Relaxed structures: Sn2Ge2SSe3

In Sn2Ge2SSe3, a fraction x of the Se atoms was replaced by Te. Every composition used one cell of 8 atoms with 3 of these sites, and the atoms and the lattice relaxed.

Sn2Ge2STeSe2 (Pm), relaxed in r2SCAN+rVV10 (our DFT code):
{"group": "Pm", "cell": {"a": 4.581, "b": 3.99, "c": 11.429, "beta": 90.53}, "sites": [["Ge", "1a", 0.9263, 0, 0.8629], ["Ge", "1b", 0.3667, 0.5, 0.62], ["S", "1a", 0.4877, 0, 0.1573], ["Se", "1a", 0.0083, 0, 0.6443], ["Se", "1b", 0.9932, 0.5, 0.3559], ["Sn", "1a", 0.5847, 0, 0.3825], ["Sn", "1b", 0.1158, 0.5, 0.1211], ["Te", "1b", 0.5174, 0.5, 0.856]]}

Sn2Ge2STeSe2 (Pm), relaxed in rVV10 (our DFT code):
{"group": "Pm", "cell": {"a": 4.57, "b": 4.121, "c": 11.718, "beta": 90.8}, "sites": [["Ge", "1a", 0.9244, 0, 0.8613], ["Ge", "1b", 0.3621, 0.5, 0.6222], ["S", "1a", 0.5015, 0, 0.1538], ["Se", "1a", 0.9936, 0, 0.6426], ["Se", "1b", 0.0084, 0.5, 0.3591], ["Sn", "1a", 0.5863, 0, 0.3785], ["Sn", "1b", 0.1164, 0.5, 0.1236], ["Te", "1b", 0.5073, 0.5, 0.8588]]}

Sn2Ge2STeSe2 (Pm), relaxed in LDA (CP2K):
{"group": "Pm", "cell": {"a": 4.37, "b": 3.986, "c": 11.191, "beta": 90.71}, "sites": [["Ge", "1a", 0.9363, 0, 0.8641], ["Ge", "1b", 0.3688, 0.5, 0.6164], ["S", "1a", 0.5027, 0, 0.1533], ["Se", "1a", 0.9943, 0, 0.6412], ["Se", "1b", 0.0066, 0.5, 0.3616], ["Sn", "1a", 0.5759, 0, 0.3829], ["Sn", "1b", 0.1065, 0.5, 0.1203], ["Te", "1b", 0.509, 0.5, 0.8601]]}

Sn2Ge2STe2Se (Pm), relaxed in r2SCAN+rVV10 (our DFT code):
{"group": "Pm", "cell": {"a": 4.714, "b": 4.062, "c": 11.503, "beta": 90.76}, "sites": [["Ge", "1a", 0.92, 0, 0.8677], ["Ge", "1b", 0.3517, 0.5, 0.6225], ["S", "1a", 0.4949, 0, 0.1515], ["Se", "1a", 0.0105, 0, 0.6519], ["Sn", "1a", 0.5543, 0, 0.3769], ["Sn", "1b", 0.1422, 0.5, 0.1107], ["Te", "1b", 0.5269, 0.5, 0.856], ["Te", "1b", 0.9994, 0.5, 0.3627]]}

Sn2Ge2STe2Se (Pm), relaxed in rVV10 (our DFT code):
{"group": "Pm", "cell": {"a": 4.727, "b": 4.183, "c": 11.8, "beta": 90.93}, "sites": [["Ge", "1a", 0.9173, 0, 0.866], ["Ge", "1b", 0.3469, 0.5, 0.625], ["S", "1a", 0.5071, 0, 0.1489], ["Se", "1a", 0.9958, 0, 0.65], ["Sn", "1a", 0.5595, 0, 0.3731], ["Sn", "1b", 0.1454, 0.5, 0.1128], ["Te", "1b", 0.0109, 0.5, 0.3651], ["Te", "1b", 0.517, 0.5, 0.8591]]}

Sn2Ge2STe3 (Pm), relaxed in rVV10 (our DFT code):
{"group": "Pm", "cell": {"a": 4.705, "b": 4.275, "c": 12.066, "beta": 92.01}, "sites": [["Ge", "1a", 0.8999, 0, 0.8764], ["Ge", "1b", 0.3707, 0.5, 0.6329], ["S", "1a", 0.5075, 0, 0.1423], ["Sn", "1a", 0.5724, 0, 0.3609], ["Sn", "1b", 0.1435, 0.5, 0.1144], ["Te", "1a", 0.9754, 0, 0.6475], ["Te", "1b", 0.0279, 0.5, 0.3616], ["Te", "1b", 0.5027, 0.5, 0.8641]]}

Sn2Ge2STe3 (Pm), relaxed in LDA (CP2K):
{"group": "Pm", "cell": {"a": 4.513, "b": 4.141, "c": 11.514, "beta": 91.35}, "sites": [["Ge", "1a", 0.9085, 0, 0.8846], ["Ge", "1b", 0.3837, 0.5, 0.6257], ["S", "1a", 0.5072, 0, 0.1395], ["Sn", "1a", 0.5584, 0, 0.3622], ["Sn", "1b", 0.135, 0.5, 0.1101], ["Te", "1a", 0.9821, 0, 0.6497], ["Te", "1b", 0.0196, 0.5, 0.3649], ["Te", "1b", 0.5054, 0.5, 0.8633]]}
